Relaxed structures: In3Ga5P7As

In In3Ga5P7As, one Ga atom in 10 (site 2 of 5) was replaced by Ge or Cd. All runs used one cell of 32 atoms, in which the atoms and the lattice relaxed.

In3Ga5P7As (Cm), relaxed in r2SCAN+D3(BJ)-ATM:
{"group": "Cm", "cell": {"a": 27.027, "b": 3.959, "c": 6.89, "beta": 104.6}, "sites": [["As", "2a", 0.4078, 0.5, 0.2384], ["Ga", "2a", 0.0025, 0, 0.3319], ["Ga", "2a", 0.1249, 0.5, 0.2898], ["Ga", "2a", 0.2517, 0.5, 0.0894], ["Ga", "2a", 0.3727, 0, 0.0388], ["Ga", "2a", 0.3747, 0.5, 0.5422], ["In", "2a", 0.1261, 0, 0.7947], ["In", "2a", 0.2507, 0, 0.5825], ["In", "2a", 0.4966, 0, 0.8329], ["P", "2a", 0.0297, 0, 0.6823], ["P", "2a", 0.0337, 0.5, 0.2097], ["P", "2a", 0.1541, 0, 0.4724], ["P", "2a", 0.1609, 0.5, 0.0112], ["P", "2a", 0.2817, 0, 0.9628], ["P", "2a", 0.2852, 0.5, 0.4367], ["P", "2a", 0.3999, 0, 0.7362]]}

In3Ga5P7As (Cm), relaxed in HSE06:
{"group": "Cm", "cell": {"a": 27.144, "b": 3.981, "c": 6.923, "beta": 104.63}, "sites": [["As", "2a", 0.0924, 0, 0.7616], ["Ga", "2a", 0.1254, 0, 0.4576], ["Ga", "2a", 0.1273, 0.5, 0.9615], ["Ga", "2a", 0.2484, 0, 0.9108], ["Ga", "2a", 0.3751, 0, 0.7101], ["Ga", "2a", 0.4975, 0.5, 0.6675], ["In", "2a", 0.0032, 0.5, 0.1672], ["In", "2a", 0.2493, 0.5, 0.4177], ["In", "2a", 0.3739, 0.5, 0.2053], ["P", "2a", 0.0999, 0.5, 0.2638], ["P", "2a", 0.2152, 0, 0.5627], ["P", "2a", 0.2185, 0.5, 0.0381], ["P", "2a", 0.3394, 0, 0.99], ["P", "2a", 0.3459, 0.5, 0.5269], ["P", "2a", 0.4665, 0, 0.7907], ["P", "2a", 0.4703, 0.5, 0.3165]]}

In3Ga5P7As (started in Cm), relaxed in HISS:
32
Lattice="0.0005 -7.9051 -0.0003 -1.7378 3.9529 6.652 -13.4902 -1.9755 -0.0081" pbc="T T T"
P -7.664 -7.905 0.248
P -7.664 -3.952 0.248
In -13.693 -7.905 1.104
In -13.694 -3.952 1.104
In -3.757 -3.952 1.364
In -3.757 0.001 1.365
P -11.254 -7.904 1.748
P -11.254 -3.952 1.748
P -1.353 -3.953 2.105
P -1.353 -0.001 2.106
In -7.489 -3.952 2.773
In -7.489 0.001 2.773
Ga -10.902 -5.928 3.038
Ga -10.902 -1.976 3.038
P -5.075 -3.951 3.502
P -5.075 0.001 3.502
P -8.662 -5.929 3.738
P -8.662 -1.976 3.738
Ga -1.226 -3.952 4.441
Ga -1.226 0 4.441
Ga -4.604 -1.976 4.722
Ga -4.604 1.977 4.722
As -12.32 -5.927 5.059
As -12.32 -1.975 5.059
P -2.278 -1.976 5.26
P -2.278 1.976 5.26
Ga -8.373 -1.976 6.054
Ga -8.373 1.977 6.054
Ga -11.726 -3.952 6.389
Ga -11.727 0.001 6.389
P -6.053 -1.975 6.583
P -6.053 1.978 6.583

Ge substituting for Ga (site 2 of 5) in In3Ga5P7As (Cm), 1 in 10, spin-polarized, relaxed in r2SCAN:
32
Lattice="0.0001 -7.9962 0.0005 -1.7541 3.9977 6.7111 -13.5133 -1.9989 0.0196" pbc="T T T"
P -7.667 -8 0.258
P -7.665 -3.994 0.258
In -13.712 -7.986 1.14
In -13.716 -4.008 1.139
In -3.776 -4.003 1.381
In -3.755 0.005 1.386
P -11.25 -7.952 1.773
P -11.252 -4.042 1.772
P -1.357 -4 2.135
P -1.329 0.001 2.139
In -7.53 -3.999 2.806
In -7.525 0 2.806
Ga -10.917 -5.997 3.09
Ge -10.996 -1.999 3.061
P -5.098 -3.995 3.547
P -5.092 -0.003 3.545
P -8.681 -5.998 3.799
P -8.726 -1.999 3.779
Ga -1.238 -3.999 4.483
Ga -1.244 0 4.491
Ga -4.622 -2 4.767
Ga -4.626 1.999 4.765
As -12.347 -5.997 5.129
As -12.365 -1.999 5.194
P -2.29 -2.001 5.304
P -2.292 2 5.302
Ga -8.415 -2.001 6.116
Ga -8.383 2 6.123
Ga -11.743 -4.007 6.469
Ga -11.743 0.009 6.469
P -6.082 -2.003 6.638
P -6.062 2.001 6.652

Ge substituting for Ga (site 2 of 5) in In3Ga5P7As (Cm), 1 in 10, spin-polarized, relaxed in PBEsol (doubtful: it relaxed to a cell whose proportions differ from the given one's by over 8%):
32
Lattice="0.0003 -7.9752 0.0101 -1.748 3.9792 6.6807 -13.4636 -1.9934 0.0224" pbc="T T T"
P -7.632 -7.979 0.27
P -7.631 -3.98 0.265
In -13.668 -7.968 1.14
In -13.673 -3.995 1.138
In -3.761 -3.995 1.379
In -3.747 0.004 1.378
P -11.213 -7.936 1.773
P -11.216 -4.019 1.78
P -1.349 -3.99 2.128
P -1.328 0.002 2.125
In -7.494 -3.996 2.8
In -7.495 -0.002 2.796
Ga -10.881 -5.98 3.092
Ge -10.947 -1.984 3.057
P -5.074 -3.996 3.539
P -5.072 -0.013 3.533
P -8.647 -5.985 3.791
P -8.684 -1.999 3.767
Ga -1.246 -3.995 4.471
Ga -1.25 -0.006 4.47
Ga -4.61 1.985 4.746
Ga -4.606 -2.003 4.751
As -12.309 -5.991 5.117
As -12.321 -2.008 5.172
P -2.281 -2.001 5.284
P -2.283 1.989 5.28
Ga -8.387 -2.002 6.102
Ga -8.352 1.988 6.102
Ga -11.691 -4.013 6.447
Ga -11.694 0.01 6.445
P -6.06 -2.008 6.616
P -6.039 1.985 6.627

Ge substituting for Ga (site 2 of 5) in In3Ga5P7As (Cm), 1 in 10, spin-polarized, relaxed in r2SCAN+D3(BJ)-ATM:
32
Lattice="0.0001 -7.9582 0.0035 -1.7497 3.9761 6.6893 -13.464 -1.9895 0.0244" pbc="T T T"
P -7.638 -7.962 0.263
P -7.637 -3.974 0.261
In -13.66 -7.951 1.141
In -13.665 -3.988 1.14
In -3.761 -3.985 1.378
In -3.741 0.005 1.383
P -11.207 -7.919 1.771
P -11.21 -4.016 1.772
P -1.351 -3.982 2.131
P -1.324 0.002 2.136
In -7.503 -3.98 2.8
In -7.499 -0.002 2.798
Ga -10.879 -5.968 3.087
Ge -10.963 -1.987 3.064
P -5.08 -3.979 3.536
P -5.075 -0.006 3.534
P -8.651 -5.971 3.793
P -8.7 -1.99 3.771
Ga -1.235 -3.982 4.471
Ga -1.241 -0.002 4.48
Ga -4.611 1.988 4.749
Ga -4.607 -1.993 4.753
As -12.304 -5.972 5.117
As -12.324 -1.994 5.188
P -2.284 -1.994 5.289
P -2.286 1.989 5.286
Ga -8.387 -1.993 6.1
Ga -8.353 1.989 6.107
Ga -11.7 -3.993 6.455
Ga -11.701 0.009 6.454
P -6.063 -1.997 6.616
P -6.041 1.989 6.63

Cd substituting for Ga (site 2 of 5) in In3Ga5P7As (Cm), 1 in 10, relaxed in r2SCAN:
32
Lattice="0.0043 -7.9742 -0.0128 -1.7541 3.9988 6.7238 -13.6322 -1.9863 -0.0194" pbc="T T T"
P -7.745 -7.964 0.226
P -7.748 -3.995 0.231
In -13.847 -7.94 1.081
In -13.827 -4 1.094
In -3.8 -3.973 1.38
In -3.758 -0.008 1.393
P -11.401 -7.866 1.67
P -11.386 -4.064 1.686
P -1.386 -3.98 2.137
P -1.335 -0.003 2.145
In -7.552 -3.979 2.788
In -7.536 0.013 2.797
Ga -11.01 -5.971 3.024
Cd -11.014 -1.979 3.044
P -5.123 -3.985 3.536
P -5.104 0.021 3.543
P -8.761 -5.976 3.755
P -8.642 -1.982 3.808
Ga -1.234 -3.977 4.487
Ga -1.267 0.01 4.514
Ga -4.67 -1.988 4.764
Ga -4.655 2.009 4.776
As -12.439 -5.968 5.087
As -12.532 -1.978 5.155
P -2.331 -1.995 5.299
P -2.323 2.011 5.314
Ga -8.408 -1.979 6.116
Ga -8.473 2.009 6.106
Ga -11.842 -3.954 6.432
Ga -11.849 -0.015 6.443
P -6.129 2.015 6.646
P -6.088 -1.983 6.671

Cd substituting for Ga (site 2 of 5) in In3Ga5P7As (Cm), 1 in 10, relaxed in PBEsol (doubtful: it relaxed to a cell whose proportions differ from the given one's by over 8%):
32
Lattice="0.0036 -7.9439 -0.0114 -1.7477 3.9823 6.6955 -13.5779 -1.9798 -0.0171" pbc="T T T"
P -7.713 -7.934 0.23
P -7.715 -3.981 0.234
In -13.79 -7.911 1.077
In -13.769 -3.987 1.09
In -3.784 -3.958 1.375
In -3.739 -0.009 1.388
P -11.355 -7.848 1.672
P -11.338 -4.041 1.687
P -1.38 -3.965 2.127
P -1.326 -0.004 2.133
In -7.525 -3.965 2.779
In -7.506 0.011 2.787
Ga -10.972 -5.95 3.012
Cd -10.975 -1.972 3.031
P -5.105 -3.971 3.521
P -5.084 0.019 3.527
P -8.727 -5.955 3.741
P -8.62 -1.975 3.791
Ga -1.231 -3.963 4.471
Ga -1.265 0.008 4.496
Ga -4.654 -1.982 4.744
Ga -4.637 2 4.757
As -12.39 -5.947 5.07
As -12.478 -1.972 5.127
P -2.324 -1.988 5.277
P -2.314 2.002 5.292
Ga -8.376 -1.973 6.095
Ga -8.44 2 6.085
Ga -11.796 -3.939 6.41
Ga -11.801 -0.017 6.418
P -6.064 -1.978 6.646
P -6.105 2.006 6.62

Cd substituting for Ga (site 2 of 5) in In3Ga5P7As (Cm), 1 in 10, relaxed in r2SCAN+D3(BJ)-ATM:
32
Lattice="0.0017 -7.9433 -0.0052 -1.7452 3.9764 6.6929 -13.5878 -1.9829 -0.0211" pbc="T T T"
P -7.722 -7.934 0.229
P -7.721 -3.98 0.23
In -13.801 -7.915 1.08
In -13.782 -3.991 1.089
In -3.787 -3.959 1.378
In -3.742 -0.01 1.387
P -11.364 -7.845 1.668
P -11.349 -4.057 1.678
P -1.383 -3.966 2.133
P -1.328 -0.004 2.138
In -7.528 -3.97 2.778
In -7.509 0.007 2.783
Ga -10.976 -5.955 3.016
Cd -10.98 -1.977 3.032
P -5.109 -3.976 3.524
P -5.087 0.014 3.528
P -8.734 -5.958 3.744
P -8.616 -1.978 3.792
Ga -1.23 -3.967 4.475
Ga -1.263 0.003 4.498
Ga -4.655 -1.987 4.746
Ga -4.637 1.995 4.754
As -12.4 -5.953 5.069
As -12.492 -1.98 5.135
P -2.325 -1.993 5.279
P -2.315 1.999 5.29
Ga -8.378 -1.982 6.092
Ga -8.441 1.993 6.078
Ga -11.801 -3.946 6.408
Ga -11.802 -0.019 6.411
P -6.068 -1.985 6.645
P -6.107 1.998 6.615

Cd substituting for Ga (site 2 of 5) in In3Ga5P7As (Cm), 1 in 10, relaxed in HSE06:
32
Lattice="0 -7.989 0.0011 -1.7526 3.9936 6.7121 -13.6613 -1.9972 -0.0218" pbc="T T T"
P -7.761 -7.981 0.243
P -7.758 -4.003 0.24
In -13.887 -7.964 1.086
In -13.869 -4.02 1.091
In -3.812 -3.985 1.383
In -3.765 -0.01 1.391
P -11.441 -7.894 1.679
P -11.426 -4.089 1.683
P -1.395 -3.99 2.132
P -1.337 -0.005 2.133
In -7.566 -3.995 2.797
In -7.546 0.001 2.797
Ga -11.027 -5.995 3.029
Cd -11.034 -1.993 3.042
P -5.137 -4.005 3.533
P -5.114 0.008 3.534
P -8.771 -5.996 3.755
P -8.659 -1.993 3.8
Ga -1.241 -3.993 4.487
Ga -1.275 -0.003 4.507
Ga -4.682 -2.003 4.761
Ga -4.662 2.001 4.766
As -12.467 -5.992 5.088
As -12.563 -1.999 5.162
P -2.336 -2.008 5.299
P -2.324 2.007 5.306
Ga -8.42 -2.001 6.113
Ga -8.48 1.999 6.098
Ga -11.858 -3.98 6.439
Ga -11.854 -0.017 6.435
P -6.132 2.002 6.643
P -6.096 -2.005 6.675
